Crystal record: Cu3PSSe3 (Cm)

The starting structure is a calculated one from the Open Quantum Materials Database.

Method
The geometry is from r2SCAN (our DFT code, 500 eV cutoff) under symmetry constraints. Single-point runs followed with G0W0@HSE06 (VASP). Values from PBEsol (our DFT code) follow a separate relaxation.

Computing times, on virtual CPUs of a shared AMD EPYC server
Method | k-points | One run
r2SCAN (our DFT code) | 6×6×5 | 1.9 min on 1 CPU
r2SCAN (VASP) | 6×6×5 | not given
PBEsol (our DFT code) | 6×6×5 | 69 s on 1 CPU
r2SCAN+D4+SOC (our DFT code) | 6×6×5 | 2 min on 2 CPUs
TASK (VASP) | 6×6×5 | not given
PBE0 (our DFT code) | 3×3×3 | 91 s on 1 CPU
HSE06 (our DFT code) | 3×3×3 | 85 s on 1 CPU
PBE0 (VASP) | 3×3×3 | not given
HSE06 (VASP) | 3×3×3 | not given
G0W0@HSE06 (VASP) | 2×2×2 | not given
evGW@r2SCAN (VASP) | 2×2×2 | not given
One run is the wall time to compute the 8-atom cell from scratch, at fixed geometry with those k-points, plus any analysis of its bands, orbitals and charges, which differs between methods. Semilocal runs correct the energies, forces and stresses of PBE0 (our DFT code), HSE06 (our DFT code), PBE0 (VASP) and HSE06 (VASP) for a coarse k-mesh, and a single run's time leaves them out.

The G0W0@HSE06 gap is rough, as its basis and k-mesh aren't fully converged. The formation energy's elemental references include orthorhombic P and the S8 molecule.

Properties
Band gap (eV): r2SCAN gives 0.43, G0W0@HSE06 gives 1.05, PBEsol gives 0.10
Formation energy (eV/atom): r2SCAN gives −0.243, PBEsol gives −0.179
Volume per atom (Å³): r2SCAN gives 19.56, PBEsol gives 19.14
Bulk modulus (GPa): PBEsol gives 80

In r2SCAN the gap is indirect; the valence edge is mainly Se p and Cu d. evGW@r2SCAN tends to overestimate gaps. The self-consistent evGW@r2SCAN in the program VASP gives a band gap of 0.71 eV. PBE0 typically makes a semiconductor's gap 0.5 eV too wide. The hybrid PBE0 in the program VASP disagrees on the band gap, giving 2.18 eV. PBE0 typically makes a semiconductor's gap 0.5 eV too wide. The hybrid PBE0 in our DFT code disagrees on the band gap, giving 2.15 eV.

Stability
At 0 K, r2SCAN finds no imaginary vibration at the zone centre.

Structure
data_Cu3PSSe3
_symmetry_space_group_name_H-M 'Cm'
_symmetry_Int_Tables_number 8
_cell_length_a 7.63
_cell_length_b 7.693
_cell_length_c 6.527
_cell_angle_alpha 90
_cell_angle_beta 125.2
_cell_angle_gamma 90
loop_
_atom_site_label
_atom_site_fract_x
_atom_site_fract_y
_atom_site_fract_z
P1 0.4777 0 0.9932
S1 0.3676 0 0.2267
Cu1 0.9991 0 0.0016
Cu2 0.4779 0.2353 0.4759
Se1 0.8444 0 0.2425
Se2 0.3605 0.2399 0.7446